Relaxed structures: In2CS

In In2CS, every In atom was replaced by Al, Sc or Sb. Each began in the structure of In2CS, and the atoms and the lattice relaxed within its symmetry.

Sc2CS (R3m), relaxed in PBEsol (VASP):
{"group": "R3m", "cell": {"a": 3.702, "c": 19.635}, "sites": [["C", "3a", 0, 0, 0.8773], ["S", "3a", 0, 0, 0.3787], ["Sc", "3a", 0, 0, 0.5124], ["Sc", "3a", 0, 0, 0.9817]]}

Sc2CS (R3m), held on the lattice of In2CS, relaxed in PBEsol (VASP):
{"group": "R3m", "cell": {"a": 3.795, "c": 19.825}, "sites": [["C", "3a", 0, 0, 0.1223], ["S", "3a", 0, 0, 0.623], ["Sc", "3a", 0, 0, 0.018], ["Sc", "3a", 0, 0, 0.4867]]}
